Relaxed structures: ZrS2

Sheets with different numbers of (0001) layers were taken from layered ZrS2, stacked as in the bulk. Each sheet stands free in vacuum, and its atoms and in-plane lattice relaxed.

ZrS2 (R-3m), relaxed in LDA (GPAW):
{"group": "R-3m", "cell": {"a": 3.6, "c": 17.421}, "sites": [["S", "6c", 0, 0, 0.2506], ["Zr", "3a", 0, 0, 0]]}

ZrS2 (R-3m), relaxed in vdW-DF3-opt1 (Quantum ESPRESSO):
{"group": "R-3m", "cell": {"a": 3.649, "c": 17.754}, "sites": [["S", "6c", 0, 0, 0.2513], ["Zr", "3a", 0, 0, 0]]}

ZrS2 (R-3m), relaxed in r2SCAN+D3(BJ)-ATM (our DFT code):
{"group": "R-3m", "cell": {"a": 3.68, "c": 18.03}, "sites": [["S", "6c", 0, 0, 0.2536], ["Zr", "3a", 0, 0, 0]]}

A sheet of ZrS2 (R-3m), 1 layer, relaxed in LDA (GPAW):
3
Lattice="3.6 0 0 -1.8 3.1177 0 0 0 15.9103" pbc="T T F"
S 0 2.078 6.516
Zr 0 0 7.955
S 1.8 1.039 9.394

A sheet of ZrS2 (R-3m), 1 layer, relaxed in vdW-DF3-opt1 (Quantum ESPRESSO):
3
Lattice="3.6483 0 0 -1.8241 3.1595 0 0 0 15.9103" pbc="T T F"
S 0 2.106 6.499
Zr 0 0 7.955
S 1.824 1.053 9.411

A sheet of ZrS2 (R-3m), 1 layer, relaxed in r2SCAN+D3(BJ)-ATM (our DFT code):
3
Lattice="3.681 0 0 -1.8405 3.1879 0 0 0 15.9103" pbc="T T F"
S 0 2.125 6.517
Zr 0 0 7.955
S 1.841 1.063 9.394

A sheet of ZrS2 (R-3m), 2 layers, relaxed in HSE06+D3 (VASP):
6
Lattice="3.6648 0 0 -1.8324 3.1738 0 0 0 21.8628" pbc="T T F"
S 0 2.116 6.399
Zr 0 0 7.838
S 1.832 1.058 9.275
S 0 0 12.588
Zr 1.832 1.058 14.025
S 0 2.116 15.464

A sheet of ZrS2 (R-3m), 2 layers, relaxed in LDA (GPAW):
6
Lattice="3.6 0 0 -1.8 3.1177 0 0 0 21.8628" pbc="T T F"
S 0 2.078 6.575
Zr 0 0 8.013
S 1.8 1.039 9.455
S 0 0 12.408
Zr 1.8 1.039 13.85
S 0 2.078 15.288

A sheet of ZrS2 (R-3m), 2 layers, relaxed in vdW-DF3-opt1 (Quantum ESPRESSO):
6
Lattice="3.6486 0 0 -1.8243 3.1598 0 0 0 21.8628" pbc="T T F"
S 0 2.107 6.505
Zr 0 0 7.961
S 1.824 1.053 9.418
S 0 0 12.445
Zr 1.824 1.053 13.902
S 0 2.107 15.357

A sheet of ZrS2 (R-3m), 2 layers, relaxed in r2SCAN+D3(BJ)-ATM (our DFT code):
6
Lattice="3.6808 0 0 -1.8404 3.1876 0 0 0 21.8628" pbc="T T F"
S 0 2.125 6.482
Zr 0 0 7.92
S 1.84 1.063 9.357
S 0 0 12.506
Zr 1.84 1.063 13.943
S 0 2.125 15.381

A sheet of ZrS2 (R-3m), 3 layers, relaxed in HSE06+D3 (VASP):
9
Lattice="3.6642 0 0 -1.8321 3.1733 0 0 0 27.8153" pbc="T T F"
S 0 2.116 6.296
Zr 0 0 7.735
S 1.832 1.058 9.171
S 0 0 12.472
Zr 1.832 1.058 13.908
S 0 2.116 15.344
S 1.832 1.058 18.644
Zr 0 2.116 20.081
S 0 0 21.52

A sheet of ZrS2 (R-3m), 3 layers, relaxed in rVV10 (Quantum ESPRESSO):
9
Lattice="3.7052 0 0 -1.8526 3.2088 0 0 0 27.8153" pbc="T T F"
S 0 2.139 6.483
Zr 0 0 7.94
S 1.853 1.07 9.397
S 0 0 12.45
Zr 1.853 1.07 13.908
S 0 2.139 15.365
S 1.853 1.07 18.418
Zr 0 2.139 19.876
S 0 0 21.333

A sheet of ZrS2 (R-3m), 3 layers, relaxed in r2SCAN+D3(BJ) (our DFT code):
9
Lattice="3.6776 0 0 -1.8388 3.1849 0 0 0 27.8153" pbc="T T F"
S 0 2.123 6.489
Zr 0 0 7.929
S 1.839 1.062 9.366
S 0 0 12.471
Zr 1.839 1.062 13.908
S 0 2.123 15.344
S 1.839 1.062 18.449
Zr 0 2.123 19.886
S 0 0 21.326

A sheet of ZrS2 (R-3m), 3 layers, relaxed in LDA (GPAW):
9
Lattice="3.6001 0 0 -1.8 3.1177 0 0 0 27.8153" pbc="T T F"
S 0 2.078 6.633
Zr 0 0 8.071
S 1.8 1.039 9.513
S 0 0 12.466
Zr 1.8 1.039 13.908
S 0 2.078 15.349
S 1.8 1.039 18.302
Zr 0 2.078 19.744
S 0 0 21.182

A sheet of ZrS2 (R-3m), 3 layers, relaxed in vdW-DF3-opt1 (Quantum ESPRESSO):
9
Lattice="3.6489 0 0 -1.8245 3.1601 0 0 0 27.8153" pbc="T T F"
S 0 2.107 6.517
Zr 0 0 7.972
S 1.824 1.053 9.429
S 0 0 12.451
Zr 1.824 1.053 13.908
S 0 2.107 15.364
S 1.824 1.053 18.386
Zr 0 2.107 19.844
S 0 0 21.299

A sheet of ZrS2 (R-3m), 3 layers, relaxed in r2SCAN+D3(BJ)-ATM (our DFT code):
9
Lattice="3.6809 0 0 -1.8404 3.1877 0 0 0 27.8153" pbc="T T F"
S 0 2.125 6.455
Zr 0 0 7.893
S 1.84 1.063 9.33
S 0 0 12.471
Zr 1.84 1.063 13.908
S 0 2.125 15.344
S 1.84 1.063 18.485
Zr 0 2.125 19.922
S 0 0 21.361

A sheet of ZrS2 (R-3m), 4 layers, relaxed in HSE06+D3 (VASP):
12
Lattice="3.6638 0 0 -1.8319 3.173 0 0 0 33.7677" pbc="T T F"
S 0 2.115 6.187
Zr 0 0 7.626
S 1.832 1.058 9.063
S 0 0 12.367
Zr 1.832 1.058 13.803
S 0 2.115 15.24
S 1.832 1.058 18.528
Zr 0 2.115 19.964
S 0 0 21.401
S 0 2.115 24.705
Zr 0 0 26.141
S 1.832 1.058 27.581

A sheet of ZrS2 (R-3m), 4 layers, relaxed in rVV10 (Quantum ESPRESSO):
12
Lattice="3.7062 0 0 -1.8531 3.2096 0 0 0 33.7677" pbc="T T F"
S 0 2.14 6.495
Zr 0 0 7.951
S 1.853 1.07 9.408
S 0 0 12.453
Zr 1.853 1.07 13.909
S 0 2.14 15.365
S 1.853 1.07 18.402
Zr 0 2.14 19.859
S 0 0 21.315
S 0 2.14 24.36
Zr 0 0 25.817
S 1.853 1.07 27.273

A sheet of ZrS2 (R-3m), 4 layers, relaxed in r2SCAN+D3(BJ) (our DFT code):
12
Lattice="3.6776 0 0 -1.8388 3.1849 0 0 0 33.7677" pbc="T T F"
S 0 2.123 6.496
Zr 0 0 7.935
S 1.839 1.062 9.373
S 0 0 12.469
Zr 1.839 1.062 13.905
S 0 2.123 15.342
S 1.839 1.062 18.426
Zr 0 2.123 19.862
S 0 0 21.299
S 0 2.123 24.395
Zr 0 0 25.833
S 1.839 1.062 27.272

A sheet of ZrS2 (R-3m), 4 layers, relaxed in LDA (GPAW):
12
Lattice="3.6001 0 0 -1.8 3.1178 0 0 0 33.7677" pbc="T T F"
S 0 2.079 6.695
Zr 0 0 8.133
S 1.8 1.039 9.575
S 0 0 12.526
Zr 1.8 1.039 13.967
S 0 2.079 15.408
S 1.8 1.039 18.36
Zr 0 2.079 19.801
S 0 0 21.242
S 0 2.079 24.193
Zr 0 0 25.635
S 1.8 1.039 27.073

A sheet of ZrS2 (R-3m), 4 layers, relaxed in vdW-DF3-opt1 (Quantum ESPRESSO):
12
Lattice="3.649 0 0 -1.8245 3.1601 0 0 0 33.7677" pbc="T T F"
S 0 2.107 6.526
Zr 0 0 7.981
S 1.825 1.053 9.438
S 0 0 12.46
Zr 1.825 1.053 13.917
S 0 2.107 15.374
S 1.825 1.053 18.394
Zr 0 2.107 19.851
S 0 0 21.308
S 0 2.107 24.329
Zr 0 0 25.787
S 1.825 1.053 27.242

A sheet of ZrS2 (R-3m), 4 layers, relaxed in r2SCAN+D3(BJ)-ATM (our DFT code):
12
Lattice="3.6808 0 0 -1.8404 3.1877 0 0 0 33.7677" pbc="T T F"
S 0 2.125 6.426
Zr 0 0 7.864
S 1.84 1.063 9.301
S 0 0 12.443
Zr 1.84 1.063 13.879
S 0 2.125 15.316
S 1.84 1.063 18.452
Zr 0 2.125 19.888
S 0 0 21.325
S 0 2.125 24.467
Zr 0 0 25.904
S 1.84 1.063 27.342
